Relaxed structures: AuGaGeSe4

One point defect at a time was put into AuGaGeSe4: Se vacancy; Ge-on-Se antisite. The perfect cell has 35 atoms. Its lattice was held, and the atoms relaxed.

A neutral Se vacancy in AuGaGeSe4 (I-4), 35-atom cell, relaxed in PBE:
34
Lattice="5.4353 2.8874 8.6621 5.4353 -8.6621 2.8874 5.4353 8.6621 -2.8874" pbc="T T T"
Se 3.968 4.372 -1.288
Se 6.891 7.107 -1.291
Ga 7.455 3.331 -0.84
Ge 5.392 -0.075 0.056
Ge 5.329 5.859 0.086
Se 3.955 1.423 1.297
Se 6.865 4.392 1.271
Se 6.958 -1.317 1.428
Ge 10.604 2.616 2.764
Au 5.448 2.852 2.911
Ga 2.701 0.089 2.996
Au 5.68 -2.849 3.056
Se 9.375 10.058 4.153
Se 9.368 -1.409 4.308
Se 12.38 1.703 4.33
Se 9.528 4.336 4.334
Se 6.97 1.361 4.4
Se 6.898 -4.576 4.46
Se 3.989 -1.421 4.468
Ge 5.459 -0.004 5.746
Ga 8.089 -2.942 5.78
Au 10.985 0.162 5.819
Ga 8.204 2.989 5.845
Au 11.071 5.728 6.008
Se 12.338 -1.618 7.216
Se 6.918 -1.281 7.204
Se 12.459 3.9 7.236
Se 6.874 4.546 7.281
Se 9.392 -4.331 7.379
Se 9.341 1.43 7.414
Au 5.756 2.566 8.392
Ga 13.573 -0.042 8.632
Ge 10.835 -2.875 8.651
Se 9.478 -1.344 9.934

A neutral Ge-on-Se antisite in AuGaGeSe4 (I-4), 35-atom cell, relaxed in PBE:
35
Lattice="5.4353 2.8874 8.6621 5.4353 -8.6621 2.8874 5.4353 8.6621 -2.8874" pbc="T T T"
Se 3.945 4.38 -1.29
Se 6.985 7.027 -1.317
Ga 8.157 2.819 0.082
Ge 5.407 5.779 0.054
Se 3.919 1.443 1.305
Se 6.929 -1.21 1.431
Ge 9.523 1.116 1.358
Se 6.909 4.508 1.445
Au 5.482 -2.934 2.814
Au 5.422 2.901 2.841
Ge 10.81 2.749 2.867
Ga 2.731 0.052 2.971
Se 9.382 10.061 4.137
Se 9.37 -1.421 4.201
Se 9.354 4.269 4.165
Se 6.88 -4.471 4.405
Se 6.909 1.362 4.372
Se 12.419 1.667 4.39
Se 4.005 -1.443 4.455
Ge 5.455 -0.026 5.749
Au 10.882 0.066 5.732
Au 10.789 5.814 5.691
Ga 8.128 -2.885 5.79
Ga 8.164 2.921 5.822
Se 6.915 -1.267 7.218
Se 12.257 4.24 7.194
Se 12.331 -1.555 7.271
Se 6.879 4.546 7.257
Se 9.393 -4.292 7.379
Se 9.379 1.466 7.397
Au 5.653 2.695 8.542
Ge 10.85 2.94 8.642
Ge 10.818 -2.829 8.672
Ga 13.581 0.03 8.685
Se 9.338 -1.435 9.965
